Relaxed structures: Ba3Hf2SnO9

One point defect at a time was put into Ba3Hf2SnO9: Sn-on-Hf antisite; Hf-on-Ba antisite (site 1 of 2); Ba vacancy (site 2 of 2). The perfect cell has 30 atoms. Its lattice was held, and the atoms relaxed.

Ba3Hf2SnO9 (P-3m1), relaxed in PBE (VASP):
{"group": "P-3m1", "cell": {"a": 5.92, "c": 7.251}, "sites": [["Ba", "1a", 0, 0, 0], ["Ba", "2d", "1/3", "2/3", 0.3348], ["Hf", "2d", "1/3", "2/3", 0.8334], ["O", "3e", 0, 0.5, 0], ["O", "6i", 0.1669, 0.3339, 0.6672], ["Sn", "1b", 0, 0, 0.5]]}

A neutral Sn-on-Hf antisite in Ba3Hf2SnO9 (P-3m1), 30-atom cell, relaxed in PBE (VASP):
30
Lattice="-2.96 -5.1268 0 -5.9199 0 0 0 0 -14.5019" pbc="T T T"
Hf -2.96 -1.709 -13.333
Ba -5.92 -3.418 -12.123
O -2.96 -3.411 -12.13
O -4.434 -0.858 -12.13
O -1.486 -0.858 -12.13
Sn 0 0 -10.92
O -7.398 -4.271 -9.707
O -4.442 -4.271 -9.707
O -5.92 -1.711 -9.707
Ba -2.96 -1.709 -9.721
Hf -5.92 -3.418 -8.5
O -4.439 -2.563 -7.294
O -1.481 -2.563 -7.294
O -2.96 -0.001 -7.294
Ba 0 0 -7.297
Hf -2.96 -1.709 -6.088
O -2.96 -3.417 -4.88
O -4.439 -0.855 -4.88
O -1.481 -0.855 -4.88
Ba -5.92 -3.418 -4.84
Sn 0 0 -3.679
O -7.399 -4.272 -2.458
O -4.44 -4.272 -2.458
O -5.92 -1.709 -2.458
Ba -2.96 -1.709 -2.458
Sn -5.92 -3.418 -1.237
Ba 0 0 -0.066
O -4.437 -2.562 -0.037
O -1.483 -2.562 -0.037
O -2.96 -0.004 -0.037

A neutral Hf-on-Ba antisite (site 1 of 2) in Ba3Hf2SnO9 (P-3m1), 30-atom cell, relaxed in PBE (VASP):
30
Lattice="-2.96 -5.1268 0 -5.9199 0 0 0 0 -14.5019" pbc="T T T"
Ba -8.764 -5.107 -14.446
O -4.375 -2.551 -14.398
Hf -2.908 -1.693 -13.253
O -1.343 -0.863 -12.239
O -2.915 -3.423 -12.147
O -4.348 -0.807 -12.059
Ba -5.939 -3.403 -11.973
Sn -3.026 -5.112 -10.872
O -4.696 -4.376 -9.818
O -7.601 -4.132 -9.693
O -6.004 -1.699 -9.683
Ba -3.09 -1.717 -9.68
Hf -6.11 -3.418 -8.41
O -4.361 -2.795 -7.579
O -3.383 -0.08 -7.452
O -1.644 -2.435 -7.252
Ba -0.244 -0.042 -7.321
Hf -3.258 -1.702 -6.174
O -5.314 -1.914 -5.392
O -2.485 -0.157 -4.892
O -3.197 -3.021 -4.581
Hf -5.208 -3.41 -4.101
Sn -8.425 -5.096 -3.8
O -6.872 -3.978 -2.745
O -5.377 -1.869 -2.515
Ba -2.573 -1.619 -2.425
O -4.172 -4.305 -2.31
Hf -5.737 -3.404 -1.078
O -7.336 -2.551 -0.102
O -2.952 -0.031 -0.054

A neutral Ba vacancy (site 2 of 2) in Ba3Hf2SnO9 (P-3m1), 30-atom cell, spin-polarized, relaxed in PBE (VASP):
{"group": "P-3m1", "cell": {"a": 5.92, "c": 14.502}, "sites": [["Ba", "1b", 0, 0, 0.5], ["Ba", "2d", "1/3", "2/3", 0.3325], ["Ba", "2d", "1/3", "2/3", 0.8385], ["Hf", "2d", "1/3", "2/3", 0.0818], ["Hf", "2d", "1/3", "2/3", 0.5844], ["O", "3e", 0, 0.5, 0], ["O", "3f", 0, 0.5, 0.5], ["O", "6i", 0.1661, 0.3323, 0.6662], ["O", "6i", 0.1723, 0.3447, 0.1712], ["Sn", "2c", 0, 0, 0.2464]]}
